Relaxed structures: MgCl2

Biaxial strain was applied to a sheet of MgCl2 in its plane. Positive strain is tensile. Only the atoms relaxed in the strained cells.

A sheet of MgCl2, relaxed in HSE06 (VASP):
3
Lattice="3.64 0 0 -1.82 3.1523 0 0 0 15.7474" pbc="T T F"
Cl 0 2.102 6.513
Mg 0 0 7.874
Cl 1.82 1.051 9.235

A sheet of MgCl2, relaxed in LDA (GPAW):
3
Lattice="3.5551 0 0 -1.7776 3.0788 0 0 0 15.7474" pbc="T T F"
Cl 0 2.053 6.508
Mg 0 0 7.874
Cl 1.778 1.026 9.24

A sheet of MgCl2, relaxed in HSE12s (VASP):
3
Lattice="3.6305 0 0 -1.8153 3.1441 0 0 0 15.7474" pbc="T T F"
Cl 0 2.096 6.519
Mg 0 0 7.874
Cl 1.815 1.048 9.229

A sheet of MgCl2, relaxed in WC (SIESTA):
3
Lattice="3.6395 0 0 -1.8198 3.1519 0 0 0 15.7474" pbc="T T F"
Cl 0 2.101 6.482
Mg 0 0 7.874
Cl 1.82 1.051 9.266

A sheet of MgCl2, -0.5% biaxial strain in its plane, relaxed in HSE06 (VASP):
3
Lattice="3.6218 0 0 -1.8109 3.1366 0 0 0 15.7474" pbc="T T F"
Cl 0 2.091 6.507
Mg 0 0 7.874
Cl 1.811 1.046 9.24

A sheet of MgCl2, -0.5% biaxial strain in its plane, relaxed in PBEsol (VASP):
3
Lattice="3.5951 0 0 -1.7976 3.1135 0 0 0 15.7474" pbc="T T F"
Cl 0 2.076 6.495
Mg 0 0 7.874
Cl 1.798 1.038 9.252

A sheet of MgCl2, -0.5% biaxial strain in its plane, relaxed in r2SCAN (VASP):
3
Lattice="3.6073 0 0 -1.8036 3.124 0 0 0 15.7474" pbc="T T F"
Cl 0 2.083 6.5
Mg 0 0 7.874
Cl 1.804 1.041 9.247

A sheet of MgCl2, -0.5% biaxial strain in its plane, relaxed in LDA (GPAW):
3
Lattice="3.5374 0 0 -1.7687 3.0635 0 0 0 15.7474" pbc="T T F"
Cl 0 2.042 6.501
Mg 0 0 7.874
Cl 1.769 1.021 9.247

A sheet of MgCl2, -0.5% biaxial strain in its plane, relaxed in HSE12s (VASP):
3
Lattice="3.6122 0 0 -1.8061 3.1283 0 0 0 15.7474" pbc="T T F"
Cl 0 2.086 6.511
Mg 0 0 7.874
Cl 1.806 1.043 9.236

A sheet of MgCl2, -0.5% biaxial strain in its plane, relaxed in WC (SIESTA):
3
Lattice="3.6214 0 0 -1.8107 3.1362 0 0 0 15.7474" pbc="T T F"
Cl 0 2.091 6.475
Mg 0 0 7.874
Cl 1.811 1.045 9.273

A sheet of MgCl2, +0.5% biaxial strain in its plane, relaxed in HSE06 (VASP):
3
Lattice="3.6582 0 0 -1.8291 3.1681 0 0 0 15.7474" pbc="T T F"
Cl 0 2.112 6.521
Mg 0 0 7.874
Cl 1.829 1.056 9.227

A sheet of MgCl2, +0.5% biaxial strain in its plane, relaxed in PBEsol (VASP):
3
Lattice="3.6312 0 0 -1.8156 3.1447 0 0 0 15.7474" pbc="T T F"
Cl 0 2.096 6.509
Mg 0 0 7.874
Cl 1.816 1.048 9.239

A sheet of MgCl2, +0.5% biaxial strain in its plane, relaxed in r2SCAN (VASP):
3
Lattice="3.6435 0 0 -1.8218 3.1554 0 0 0 15.7474" pbc="T T F"
Cl 0 2.104 6.513
Mg 0 0 7.874
Cl 1.822 1.052 9.235

A sheet of MgCl2, +0.5% biaxial strain in its plane, relaxed in LDA (GPAW):
3
Lattice="3.573 0 0 -1.7865 3.0943 0 0 0 15.7474" pbc="T T F"
Cl 0 2.063 6.514
Mg 0 0 7.874
Cl 1.786 1.031 9.233

A sheet of MgCl2, +0.5% biaxial strain in its plane, relaxed in HSE12s (VASP):
3
Lattice="3.6485 0 0 -1.8243 3.1597 0 0 0 15.7474" pbc="T T F"
Cl 0 2.106 6.525
Mg 0 0 7.874
Cl 1.824 1.053 9.223

A sheet of MgCl2, +0.5% biaxial strain in its plane, relaxed in WC (SIESTA):
3
Lattice="3.6577 0 0 -1.8289 3.1677 0 0 0 15.7474" pbc="T T F"
Cl 0 2.112 6.488
Mg 0 0 7.874
Cl 1.829 1.056 9.259

A sheet of MgCl2, +1% biaxial strain in its plane, relaxed in HSE06 (VASP):
3
Lattice="3.6764 0 0 -1.8382 3.1838 0 0 0 15.7474" pbc="T T F"
Cl 0 2.123 6.527
Mg 0 0 7.874
Cl 1.838 1.061 9.22

A sheet of MgCl2, +1% biaxial strain in its plane, relaxed in PBEsol (VASP):
3
Lattice="3.6493 0 0 -1.8247 3.1604 0 0 0 15.7474" pbc="T T F"
Cl 0 2.107 6.516
Mg 0 0 7.874
Cl 1.825 1.053 9.232

A sheet of MgCl2, +1% biaxial strain in its plane, relaxed in r2SCAN (VASP):
3
Lattice="3.6616 0 0 -1.8308 3.1711 0 0 0 15.7474" pbc="T T F"
Cl 0 2.114 6.519
Mg 0 0 7.874
Cl 1.831 1.057 9.228

A sheet of MgCl2, +1% biaxial strain in its plane, relaxed in LDA (GPAW):
3
Lattice="3.5907 0 0 -1.7954 3.1097 0 0 0 15.7474" pbc="T T F"
Cl 0 2.073 6.521
Mg 0 0 7.874
Cl 1.795 1.037 9.226

A sheet of MgCl2, +1% biaxial strain in its plane, relaxed in HSE12s (VASP):
3
Lattice="3.6667 0 0 -1.8333 3.1754 0 0 0 15.7474" pbc="T T F"
Cl 0 2.117 6.531
Mg 0 0 7.874
Cl 1.833 1.058 9.216

A sheet of MgCl2, +1% biaxial strain in its plane, relaxed in WC (SIESTA):
3
Lattice="3.6759 0 0 -1.838 3.1835 0 0 0 15.7474" pbc="T T F"
Cl 0 2.122 6.495
Mg 0 0 7.874
Cl 1.838 1.061 9.252
